Relaxed structures: CuInO2

In CuInO2, one Cu atom in 7 was replaced by Ti, Ru or W. All runs used one cell of 28 atoms, in which the atoms and the lattice relaxed.

CuInO2 (R-3m), relaxed in SOGGA (VASP):
{"group": "R-3m", "cell": {"a": 3.3, "c": 17.291}, "sites": [["Cu", "3a", 0, 0, 0], ["In", "3b", 0, 0, 0.5], ["O", "6c", 0, 0, 0.1054]]}

Ti substituting for Cu in CuInO2 (R-3m), 1 in 7, spin-polarized, relaxed in r2SCAN (our DFT code):
{"group": "R-3", "cell": {"a": 8.752, "c": 17.54}, "sites": [["Cu", "18f", 0.0634, 0.2592, 0.6662], ["In", "3b", 0, 0, 0.5], ["In", "18f", 0.0476, 0.2402, 0.1716], ["O", "6c", 0, 0, 0.11], ["O", "18f", 0.0492, 0.2424, 0.7712], ["O", "18f", 0.0539, 0.241, 0.5613], ["Ti", "3a", 0, 0, 0]]}

Ti substituting for Cu in CuInO2 (R-3m), 1 in 7, spin-polarized, relaxed in PBEsol (our DFT code):
{"group": "R-3", "cell": {"a": 8.755, "c": 17.503}, "sites": [["Cu", "18f", 0.065, 0.4683, 0.3329], ["In", "3b", 0, 0, 0.5], ["In", "18f", 0.0475, 0.2405, 0.1725], ["O", "6c", 0, 0, 0.1086], ["O", "18f", 0.0501, 0.2435, 0.7706], ["O", "18f", 0.0564, 0.2429, 0.5618], ["Ti", "3a", 0, 0, 0]]}

Ti substituting for Cu in CuInO2 (R-3m), 1 in 7, spin-polarized, relaxed in SOGGA (VASP):
{"group": "R-3", "cell": {"a": 8.73, "c": 17.528}, "sites": [["Cu", "18f", 0.0622, 0.4672, 0.3329], ["In", "3b", 0, 0, 0.5], ["In", "18f", 0.0475, 0.2405, 0.1725], ["O", "6c", 0, 0, 0.1086], ["O", "18f", 0.05, 0.2436, 0.7706], ["O", "18f", 0.0567, 0.243, 0.5618], ["Ti", "3a", 0, 0, 0]]}

Ru substituting for Cu in CuInO2 (R-3m), 1 in 7, spin-polarized, relaxed in r2SCAN (our DFT code):
{"group": "R-3", "cell": {"a": 8.708, "c": 17.549}, "sites": [["Cu", "18f", 0.0607, 0.4661, 0.3323], ["In", "3b", 0, 0, 0.5], ["In", "18f", 0.0477, 0.2394, 0.1726], ["O", "6c", 0, 0, 0.1136], ["O", "18f", 0.0507, 0.2459, 0.7702], ["O", "18f", 0.055, 0.2419, 0.561], ["Ru", "3a", 0, 0, 0]]}

Ru substituting for Cu in CuInO2 (R-3m), 1 in 7, spin-polarized, relaxed in PBEsol (our DFT code):
{"group": "R-3", "cell": {"a": 8.692, "c": 17.487}, "sites": [["Cu", "18f", 0.0391, 0.4598, 0.3323], ["In", "3b", 0, 0, 0.5], ["In", "18f", 0.0475, 0.24, 0.1741], ["O", "6c", 0, 0, 0.1117], ["O", "18f", 0.0514, 0.2467, 0.7697], ["O", "18f", 0.0584, 0.244, 0.5615], ["Ru", "3a", 0, 0, 0]]}

Ru substituting for Cu in CuInO2 (R-3m), 1 in 7, spin-polarized, relaxed in SOGGA (VASP):
{"group": "R-3", "cell": {"a": 8.673, "c": 17.496}, "sites": [["Cu", "18f", 0.0333, 0.5754, 0.3323], ["In", "3b", 0, 0, 0.5], ["In", "18f", 0.0474, 0.8073, 0.1742], ["O", "6c", 0, 0, 0.1116], ["O", "18f", 0.0513, 0.8045, 0.7695], ["O", "18f", 0.0589, 0.8148, 0.5617], ["Ru", "3a", 0, 0, 0]]}

Ru substituting for Cu in CuInO2 (R-3m), 1 in 7, spin-polarized, relaxed in HSE06 (our DFT code):
{"group": "R-3", "cell": {"a": 8.733, "c": 17.521}, "sites": [["Cu", "18f", 0.0607, 0.8037, 0.6659], ["In", "3b", 0, 0, 0.5], ["In", "18f", 0.0476, 0.8083, 0.1707], ["O", "6c", 0, 0, 0.1139], ["O", "18f", 0.0494, 0.806, 0.7712], ["O", "18f", 0.0516, 0.8117, 0.5604], ["Ru", "3a", 0, 0, 0]]}

Ru substituting for Cu in CuInO2 (R-3m), 1 in 7, spin-polarized, relaxed in HISS (our DFT code):
{"group": "R-3", "cell": {"a": 8.679, "c": 17.471}, "sites": [["Cu", "18f", 0.0573, 0.2521, 0.6658], ["In", "3b", 0, 0, 0.5], ["In", "18f", 0.0477, 0.2393, 0.1708], ["O", "6c", 0, 0, 0.1148], ["O", "18f", 0.0495, 0.2439, 0.7711], ["O", "18f", 0.0512, 0.2397, 0.5604], ["Ru", "3a", 0, 0, 0]]}

W substituting for Cu in CuInO2 (R-3m), 1 in 7, spin-polarized, relaxed in r2SCAN (our DFT code):
{"group": "R-3", "cell": {"a": 8.731, "c": 17.515}, "sites": [["Cu", "18f", 0.0211, 0.5657, 0.3332], ["In", "3b", 0, 0, 0.5], ["In", "18f", 0.0473, 0.8033, 0.176], ["O", "6c", 0, 0, 0.1082], ["O", "18f", 0.0493, 0.8067, 0.7714], ["O", "18f", 0.062, 0.8179, 0.5615], ["W", "3a", 0, 0, 0]]}

W substituting for Cu in CuInO2 (R-3m), 1 in 7, spin-polarized, relaxed in PBEsol (our DFT code):
{"group": "R-3", "cell": {"a": 8.743, "c": 17.407}, "sites": [["Cu", "18f", 0.0129, 0.5603, 0.3332], ["In", "3b", 0, 0, 0.5], ["In", "18f", 0.0471, 0.8027, 0.1768], ["O", "6c", 0, 0, 0.1086], ["O", "18f", 0.0495, 0.8062, 0.7706], ["O", "18f", 0.0635, 0.8184, 0.5622], ["W", "3a", 0, 0, 0]]}

W substituting for Cu in CuInO2 (R-3m), 1 in 7, spin-polarized, relaxed in SOGGA (VASP):
{"group": "R-3", "cell": {"a": 8.731, "c": 17.412}, "sites": [["Cu", "18f", 0.0115, 0.4522, 0.3333], ["In", "3b", 0, 0, 0.5], ["In", "18f", 0.047, 0.2445, 0.1766], ["O", "6c", 0, 0, 0.1089], ["O", "18f", 0.0492, 0.2431, 0.7706], ["O", "18f", 0.0636, 0.2448, 0.5623], ["W", "3a", 0, 0, 0]]}
